Relaxed structures: Bi3S4

In Bi3S4, one S atom in 16 (3-fold site) was replaced by P, Se or I. All runs used one cell of 28 atoms, in which the atoms and the lattice relaxed.

Bi3S4 (R-3m), relaxed in HSE06+D3(BJ) (our DFT code):
{"group": "R-3m", "cell": {"a": 4.149, "c": 34.984}, "sites": [["Bi", "3a", 0, 0, 0], ["Bi", "6c", 0, 0, 0.429], ["S", "6c", 0, 0, 0.1313], ["S", "6c", 0, 0, 0.2905]]}

P substituting for S (3-fold site) in Bi3S4 (R-3m), 1 in 16, relaxed in r2SCAN+D3(BJ) (our DFT code):
{"group": "R3m", "cell": {"a": 8.27, "c": 37.162}, "sites": [["Bi", "3a", 0, 0, 0.0723], ["Bi", "3a", 0, 0, 0.4998], ["Bi", "3a", 0, 0, 0.9284], ["Bi", "9b", 0.1667, 0.3334, 0.4054], ["Bi", "9b", 0.1676, 0.3353, 0.8331], ["Bi", "9b", 0.1729, 0.3457, 0.2634], ["P", "3a", 0, 0, 0.6348], ["S", "3a", 0, 0, 0.2049], ["S", "3a", 0, 0, 0.3702], ["S", "3a", 0, 0, 0.7892], ["S", "9b", 0.0006, 0.5003, 0.2078], ["S", "9b", 0.0056, 0.5028, 0.63], ["S", "9b", 0.1676, 0.3352, 0.7038], ["S", "9b", 0.1681, 0.3362, 0.1234]]}

P substituting for S (3-fold site) in Bi3S4 (R-3m), 1 in 16, relaxed in rVV10 (our DFT code):
{"group": "R3m", "cell": {"a": 8.4, "c": 37.302}, "sites": [["Bi", "3a", 0, 0, 0.0704], ["Bi", "3a", 0, 0, 0.4998], ["Bi", "3a", 0, 0, 0.93], ["Bi", "9b", 0, 0.5, 0.0705], ["Bi", "9b", 0.1676, 0.3353, 0.8332], ["Bi", "9b", 0.1723, 0.3447, 0.2649], ["P", "3a", 0, 0, 0.637], ["S", "3a", 0, 0, 0.2059], ["S", "3a", 0, 0, 0.3679], ["S", "3a", 0, 0, 0.7887], ["S", "9b", 0.0002, 0.5001, 0.2086], ["S", "9b", 0.0047, 0.5024, 0.6323], ["S", "9b", 0.1671, 0.3341, 0.7013], ["S", "9b", 0.1679, 0.3357, 0.1226]]}

P substituting for S (3-fold site) in Bi3S4 (R-3m), 1 in 16, relaxed in HSE06+D3(BJ) (our DFT code):
{"group": "R3m", "cell": {"a": 8.19, "c": 35.869}, "sites": [["Bi", "3a", 0, 0, 0.0709], ["Bi", "3a", 0, 0, 0.4999], ["Bi", "3a", 0, 0, 0.9295], ["Bi", "9b", 0.1668, 0.3336, 0.4041], ["Bi", "9b", 0.1677, 0.3354, 0.8331], ["Bi", "9b", 0.1726, 0.3452, 0.2644], ["P", "3a", 0, 0, 0.6372], ["S", "3a", 0, 0, 0.2061], ["S", "3a", 0, 0, 0.368], ["S", "3a", 0, 0, 0.7887], ["S", "9b", 0.0004, 0.5002, 0.2088], ["S", "9b", 0.0047, 0.5024, 0.632], ["S", "9b", 0.1673, 0.3347, 0.7014], ["S", "9b", 0.1679, 0.3359, 0.1227]]}

P substituting for S (3-fold site) in Bi3S4 (R-3m), 1 in 16, relaxed in LDA (CP2K):
{"group": "R3m", "cell": {"a": 8.2, "c": 35.551}, "sites": [["Bi", "3a", 0, 0, 0.4307], ["Bi", "3a", 0, 0, 0.5688], ["Bi", "3a", 0, 0, 0.9997], ["Bi", "9b", 0.1668, 0.3336, 0.9029], ["Bi", "9b", 0.1677, 0.3354, 0.3333], ["Bi", "9b", 0.1718, 0.3437, 0.7658], ["P", "3a", 0, 0, 0.14], ["S", "3a", 0, 0, 0.2879], ["S", "3a", 0, 0, 0.7076], ["S", "3a", 0, 0, 0.8651], ["S", "9b", 0.0006, 0.5003, 0.71], ["S", "9b", 0.0017, 0.5009, 0.8645], ["S", "9b", 0.0043, 0.5022, 0.1354], ["S", "9b", 0.1672, 0.3343, 0.6215]]}

Se substituting for S (3-fold site) in Bi3S4 (R-3m), 1 in 16, relaxed in r2SCAN+D3(BJ) (our DFT code):
{"group": "R3m", "cell": {"a": 8.388, "c": 36.315}, "sites": [["Bi", "3a", 0, 0, 0.0723], ["Bi", "3a", 0, 0, 0.4995], ["Bi", "3a", 0, 0, 0.927], ["Bi", "9b", 0.1671, 0.3341, 0.2611], ["Bi", "9b", 0.1671, 0.3342, 0.8338], ["Bi", "9b", 0.1686, 0.3372, 0.4062], ["S", "3a", 0, 0, 0.209], ["S", "3a", 0, 0, 0.629], ["S", "3a", 0, 0, 0.7922], ["S", "9b", 0.0015, 0.5008, 0.3714], ["S", "9b", 0.0016, 0.5008, 0.7914], ["S", "9b", 0.002, 0.501, 0.2087], ["S", "9b", 0.0023, 0.5011, 0.6286], ["Se", "3a", 0, 0, 0.3669]]}

Se substituting for S (3-fold site) in Bi3S4 (R-3m), 1 in 16, relaxed in rVV10 (our DFT code):
{"group": "R3m", "cell": {"a": 8.507, "c": 36.632}, "sites": [["Bi", "3a", 0, 0, 0.0712], ["Bi", "3a", 0, 0, 0.5005], ["Bi", "3a", 0, 0, 0.9295], ["Bi", "9b", 0.0009, 0.5004, 0.4995], ["Bi", "9b", 0.001, 0.5005, 0.0705], ["Bi", "9b", 0.004, 0.502, 0.9289], ["S", "3a", 0, 0, 0.2085], ["S", "3a", 0, 0, 0.3686], ["S", "3a", 0, 0, 0.7902], ["S", "9b", 0.1673, 0.3346, 0.5427], ["S", "9b", 0.1673, 0.3346, 0.9644], ["S", "9b", 0.1675, 0.3351, 0.1238], ["S", "9b", 0.1677, 0.3353, 0.7023], ["Se", "3a", 0, 0, 0.6357]]}

Se substituting for S (3-fold site) in Bi3S4 (R-3m), 1 in 16, relaxed in HSE06+D3(BJ) (our DFT code):
{"group": "R3m", "cell": {"a": 8.314, "c": 34.99}, "sites": [["Bi", "3a", 0, 0, 0.0723], ["Bi", "3a", 0, 0, 0.501], ["Bi", "3a", 0, 0, 0.9289], ["Bi", "9b", 0.001, 0.5005, 0.0711], ["Bi", "9b", 0.001, 0.5005, 0.4994], ["Bi", "9b", 0.004, 0.502, 0.928], ["S", "3a", 0, 0, 0.2083], ["S", "3a", 0, 0, 0.3689], ["S", "3a", 0, 0, 0.7901], ["S", "9b", 0.1678, 0.3356, 0.964], ["S", "9b", 0.1683, 0.3366, 0.5427], ["S", "9b", 0.1685, 0.3369, 0.7027], ["S", "9b", 0.1687, 0.3374, 0.1239], ["Se", "3a", 0, 0, 0.6353]]}

Se substituting for S (3-fold site) in Bi3S4 (R-3m), 1 in 16, relaxed in LDA (CP2K):
{"group": "R3m", "cell": {"a": 8.31, "c": 34.917}, "sites": [["Bi", "3a", 0, 0, 0.0004], ["Bi", "3a", 0, 0, 0.4301], ["Bi", "3a", 0, 0, 0.5706], ["Bi", "9b", 0.0008, 0.5004, 0.9996], ["Bi", "9b", 0.001, 0.5005, 0.57], ["Bi", "9b", 0.004, 0.502, 0.4294], ["S", "3a", 0, 0, 0.2891], ["S", "3a", 0, 0, 0.7094], ["S", "3a", 0, 0, 0.8659], ["S", "9b", 0.1673, 0.3346, 0.4672], ["S", "9b", 0.1675, 0.335, 0.0437], ["S", "9b", 0.1675, 0.3351, 0.1995], ["S", "9b", 0.1676, 0.3353, 0.6227], ["Se", "3a", 0, 0, 0.138]]}

I substituting for S (3-fold site) in Bi3S4 (R-3m), 1 in 16, relaxed in r2SCAN+D3(BJ) (our DFT code):
{"group": "R3m", "cell": {"a": 8.49, "c": 36.44}, "sites": [["Bi", "3a", 0, 0, 0.0738], ["Bi", "3a", 0, 0, 0.498], ["Bi", "3a", 0, 0, 0.9234], ["Bi", "9b", 0.1685, 0.3369, 0.2596], ["Bi", "9b", 0.17, 0.34, 0.8353], ["Bi", "9b", 0.1775, 0.355, 0.4115], ["I", "3a", 0, 0, 0.3615], ["S", "3a", 0, 0, 0.2085], ["S", "3a", 0, 0, 0.627], ["S", "3a", 0, 0, 0.7907], ["S", "9b", 0.0083, 0.5041, 0.625], ["S", "9b", 0.0087, 0.5043, 0.2072], ["S", "9b", 0.0111, 0.5055, 0.375], ["S", "9b", 0.0113, 0.5057, 0.7922]]}

I substituting for S (3-fold site) in Bi3S4 (R-3m), 1 in 16, relaxed in rVV10 (our DFT code):
{"group": "R3m", "cell": {"a": 8.591, "c": 36.911}, "sites": [["Bi", "3a", 0, 0, 0.0715], ["Bi", "3a", 0, 0, 0.4985], ["Bi", "3a", 0, 0, 0.9256], ["Bi", "9b", 0.1685, 0.3369, 0.2616], ["Bi", "9b", 0.1696, 0.3391, 0.8351], ["Bi", "9b", 0.1772, 0.3544, 0.4094], ["I", "3a", 0, 0, 0.3596], ["S", "3a", 0, 0, 0.2091], ["S", "3a", 0, 0, 0.6298], ["S", "3a", 0, 0, 0.7898], ["S", "9b", 0.0061, 0.5031, 0.2081], ["S", "9b", 0.0065, 0.5032, 0.7912], ["S", "9b", 0.0083, 0.5042, 0.6278], ["S", "9b", 0.0083, 0.5042, 0.3721]]}

I substituting for S (3-fold site) in Bi3S4 (R-3m), 1 in 16, relaxed in HSE06+D3(BJ) (our DFT code):
{"group": "R3m", "cell": {"a": 8.427, "c": 34.803}, "sites": [["Bi", "3a", 0, 0, 0.0712], ["Bi", "3a", 0, 0, 0.4967], ["Bi", "3a", 0, 0, 0.9239], ["Bi", "9b", 0.1691, 0.3381, 0.2609], ["Bi", "9b", 0.1704, 0.3407, 0.8356], ["Bi", "9b", 0.1779, 0.3558, 0.4105], ["I", "3a", 0, 0, 0.3604], ["S", "3a", 0, 0, 0.2099], ["S", "3a", 0, 0, 0.6297], ["S", "3a", 0, 0, 0.7914], ["S", "9b", 0.0116, 0.5058, 0.6273], ["S", "9b", 0.0132, 0.5066, 0.3723], ["S", "9b", 0.0139, 0.5069, 0.2078], ["S", "9b", 0.0159, 0.5079, 0.7911]]}

I substituting for S (3-fold site) in Bi3S4 (R-3m), 1 in 16, relaxed in LDA (CP2K):
{"group": "R3m", "cell": {"a": 8.398, "c": 35.27}, "sites": [["Bi", "3a", 0, 0, 0.0712], ["Bi", "3a", 0, 0, 0.4982], ["Bi", "3a", 0, 0, 0.9252], ["Bi", "9b", 0.1686, 0.3372, 0.2615], ["Bi", "9b", 0.1696, 0.3392, 0.835], ["Bi", "9b", 0.1771, 0.3542, 0.4093], ["I", "3a", 0, 0, 0.3585], ["S", "3a", 0, 0, 0.2105], ["S", "3a", 0, 0, 0.6318], ["S", "3a", 0, 0, 0.7904], ["S", "9b", 0.0081, 0.5041, 0.2088], ["S", "9b", 0.0093, 0.5047, 0.7905], ["S", "9b", 0.0096, 0.5048, 0.6295], ["S", "9b", 0.0102, 0.5051, 0.3702]]}
